Relaxed structures: MoAg

In MoAg, every Ag atom was replaced by Cu or Ir. Each began in the structure of MoAg, and the atoms and the lattice relaxed within its symmetry.

MoAg (Amm2), relaxed in PBEsol:
{"group": "Amm2", "cell": {"a": 4.07, "b": 7.759, "c": 8.171}, "sites": [["Ag", "2a", 0, 0, 0.0051], ["Ag", "2b", 0.5, 0, 0.7751], ["Ag", "4d", 0, 0.2463, 0.7438], ["Mo", "2a", 0, 0, 0.493], ["Mo", "2b", 0.5, 0, 0.2552], ["Mo", "4e", 0.5, 0.2069, 0.492]]}

MoCu (Amm2), relaxed in r2SCAN:
{"group": "Amm2", "cell": {"a": 3.926, "b": 7.622, "c": 7.352}, "sites": [["Cu", "2a", 0, 0, 0.9871], ["Cu", "2b", 0.5, 0, 0.7766], ["Cu", "4d", 0, 0.2454, 0.247], ["Mo", "2a", 0, 0, 0.5107], ["Mo", "2b", 0.5, 0, 0.2354], ["Mo", "4e", 0.5, 0.2277, 0.4981]]}

MoCu (Amm2), relaxed in PBEsol:
{"group": "Amm2", "cell": {"a": 3.899, "b": 7.563, "c": 7.335}, "sites": [["Cu", "2a", 0, 0, 0.9876], ["Cu", "2b", 0.5, 0, 0.7745], ["Cu", "4d", 0, 0.2451, 0.2472], ["Mo", "2a", 0, 0, 0.5104], ["Mo", "2b", 0.5, 0, 0.2359], ["Mo", "4e", 0.5, 0.2287, 0.4985]]}

MoIr (Amm2), relaxed in r2SCAN:
{"group": "Amm2", "cell": {"a": 3.895, "b": 7.763, "c": 7.852}, "sites": [["Ir", "2a", 0, 0, 0.0036], ["Ir", "2b", 0.5, 0, 0.7455], ["Ir", "4d", 0, 0.2494, 0.7548], ["Mo", "2a", 0, 0, 0.5101], ["Mo", "2b", 0.5, 0, 0.2432], ["Mo", "4e", 0.5, 0.2463, 0.494]]}

MoIr (Amm2), relaxed in PBEsol:
{"group": "Amm2", "cell": {"a": 3.881, "b": 7.723, "c": 7.803}, "sites": [["Ir", "2a", 0, 0, 0.0035], ["Ir", "2b", 0.5, 0, 0.7459], ["Ir", "4d", 0, 0.2493, 0.7539], ["Mo", "2a", 0, 0, 0.5089], ["Mo", "2b", 0.5, 0, 0.2438], ["Mo", "4e", 0.5, 0.2466, 0.495]]}

MoCu (Amm2), held on the lattice of MoAg, relaxed in r2SCAN:
{"group": "Amm2", "cell": {"a": 4.101, "b": 7.841, "c": 8.28}, "sites": [["Cu", "2a", 0, 0, 0.9999], ["Cu", "2b", 0.5, 0, 0.768], ["Cu", "4d", 0, 0.2498, 0.2454], ["Mo", "2a", 0, 0, 0.5008], ["Mo", "2b", 0.5, 0, 0.2578], ["Mo", "4e", 0.5, 0.2119, 0.4914]]}

MoCu (Amm2), held on the lattice of MoAg, relaxed in PBEsol:
{"group": "Amm2", "cell": {"a": 4.069, "b": 7.759, "c": 8.171}, "sites": [["Cu", "2a", 0, 0, 0.0007], ["Cu", "2b", 0.5, 0, 0.7687], ["Cu", "4d", 0, 0.2488, 0.2452], ["Mo", "2a", 0, 0, 0.5005], ["Mo", "2b", 0.5, 0, 0.2516], ["Mo", "4e", 0.5, 0.2145, 0.4941]]}
